Relaxed structures: La3Ag4Sn2Ge2

Films of La3Ag4Sn2Ge2 with (110) faces were cut to different thicknesses. Each has the bulk's composition, and bare surfaces. Indices refer to the conventional cell of the ordered crystal (C2/m). The in-plane lattice was held at the bulk's, and all atoms relaxed.

The (110) surface of La3Ag4Sn2Ge2 (C2/m), 6.5 Å film, relaxed in r2SCAN:
11
Lattice="4.6686 -0.0001 0 -2.3341 8.5375 0 0 0 17.8279" pbc="T T F"
La -0.001 0.121 6.523
Ag -0.001 4.151 6.954
Ge -0.001 6.728 6.981
Sn 2.334 2.483 7.207
Ag 2.334 0.144 8.832
La 2.334 5.486 8.914
Ag -0.001 2.29 8.996
Sn 2.334 8.489 10.621
Ge -0.001 4.243 10.847
Ag -0.001 6.82 10.874
La 2.334 2.313 11.305

The (110) surface of La3Ag4Sn2Ge2 (C2/m), 6.5 Å film, relaxed in PBEsol:
11
Lattice="4.6154 0 0 -2.3073 8.4209 0 0 0 17.8279" pbc="T T F"
La -0.001 0.14 6.566
Ag -0.001 4.084 7.024
Ge 0 6.63 7.033
Sn 2.307 2.46 7.158
Ag 2.307 0.195 8.815
La 2.307 5.411 8.914
Ag -0.001 2.206 9.012
Sn 2.307 8.362 10.67
Ge -0.001 4.192 10.794
Ag 0 6.737 10.804
La 2.307 2.261 11.262

The (110) surface of La3Ag4Sn2Ge2 (C2/m), 12.9 Å film, relaxed in r2SCAN:
22
Lattice="4.6686 -0.0001 0 -2.3341 8.5375 0 0 0 24.2847" pbc="T T F"
La -0.001 0.165 6.471
Ag -0.001 4.11 6.821
Ge -0.001 6.689 6.78
Sn 2.333 2.45 7.308
Ag -0.001 8.458 8.725
La 2.333 5.506 8.767
Ag -0.001 2.515 9.068
Sn 2.333 8.484 10.36
Ge -0.001 4.451 10.958
Ag -0.001 7.075 11.146
La 2.333 2.198 11.334
La 2.333 5.722 12.951
Ag -0.001 0.845 13.139
Ge -0.001 3.469 13.327
Sn -0.001 7.973 13.925
Ag -0.001 5.405 15.217
La 2.333 2.414 15.518
Ag 2.333 7.999 15.56
Sn 2.333 5.469 16.977
Ge -0.001 1.231 17.505
Ag -0.001 3.81 17.464
La -0.001 7.755 17.814

The (110) surface of La3Ag4Sn2Ge2 (C2/m), 12.9 Å film, relaxed in PBEsol:
22
Lattice="4.6154 0 0 -2.3073 8.4209 0 0 0 24.2847" pbc="T T F"
La -0.001 0.192 6.555
Ag -0.001 4.073 6.942
Ge -0.001 6.622 6.889
Sn 2.307 2.452 7.3
Ag 2.306 0.037 8.773
La 2.307 5.442 8.831
Ag -0.001 2.399 9.109
Sn 2.307 8.352 10.457
Ge -0.001 4.36 10.938
Ag -0.001 6.943 11.095
La 2.307 2.173 11.383
La 2.307 5.638 12.901
Ag -0.001 0.869 13.189
Ge -0.001 3.452 13.347
Sn -0.001 7.881 13.828
Ag -0.001 5.413 15.176
La 2.307 2.37 15.454
Ag 2.307 7.775 15.511
Sn 2.307 5.36 16.984
Ag -0.001 3.739 17.343
Ge -0.001 1.19 17.395
La -0.001 7.62 17.73

The (110) surface of La3Ag4Sn2Ge2 (C2/m), 19.4 Å film, relaxed in r2SCAN:
33
Lattice="4.6686 -0.0001 0 -2.3341 8.5375 0 0 0 30.7416" pbc="T T F"
La -0.002 0.155 6.422
Ge -0.001 6.684 6.734
Ag -0.001 4.104 6.768
Sn 2.333 2.442 7.252
La 2.333 5.504 8.718
Ag -0.001 8.445 8.682
Ag -0.002 2.514 9.012
Sn 2.333 8.481 10.312
Ge -0.001 4.454 10.908
Ag -0.001 7.089 11.12
La 2.333 2.191 11.262
La 2.333 5.734 12.901
Ag -0.002 0.798 13.084
Ge -0.002 3.429 13.257
Sn -0.001 7.936 13.943
Ag -0.001 5.284 15.149
La 2.333 2.434 15.371
Ag 2.333 8.122 15.593
Sn 2.333 5.47 16.798
Ge -0.002 1.439 17.484
Ag -0.001 4.07 17.658
La -0.001 7.672 17.841
La 2.333 2.678 19.48
Ag 2.333 6.317 19.621
Ge -0.002 0.415 19.834
Sn -0.001 4.925 20.43
Ag -0.002 2.355 21.729
La -0.001 7.902 22.024
Ag 2.333 4.961 22.06
Sn 2.333 2.427 23.49
Ag -0.002 0.764 23.974
Ge 2.333 6.722 24.008
La -0.001 4.714 24.32

The (110) surface of La3Ag4Sn2Ge2 (C2/m), 19.4 Å film, relaxed in PBEsol:
33
Lattice="4.6154 0 0 -2.3073 8.4209 0 0 0 30.7416" pbc="T T F"
La -0.002 0.191 6.553
Ag -0.001 4.076 6.924
Ge -0.001 6.622 6.857
Sn 2.306 2.443 7.316
La 2.306 5.449 8.823
Ag -0.001 8.415 8.769
Ag -0.001 2.432 9.104
Sn 2.306 8.361 10.424
Ge -0.001 4.387 10.937
Ag -0.001 6.981 11.148
La 2.306 2.174 11.345
La 2.306 5.651 12.912
Ag -0.002 0.812 13.14
Ge -0.001 3.402 13.307
Sn -0.001 7.83 13.929
Ag -0.001 5.258 15.154
La 2.306 2.401 15.371
Ag 2.306 7.965 15.588
Sn 2.306 5.392 16.813
Ge -0.002 1.4 17.435
Ag -0.001 3.99 17.602
La -0.001 7.571 17.829
La 2.306 2.628 19.397
Ag 2.306 6.242 19.594
Ge -0.002 0.415 19.805
Sn -0.001 4.862 20.317
Ag -0.001 2.37 21.638
La -0.001 7.774 21.919
Ag 2.306 4.808 21.973
Sn 2.306 2.359 23.426
Ag -0.002 0.726 23.817
Ge 2.306 6.6 23.885
La -0.001 4.611 24.188
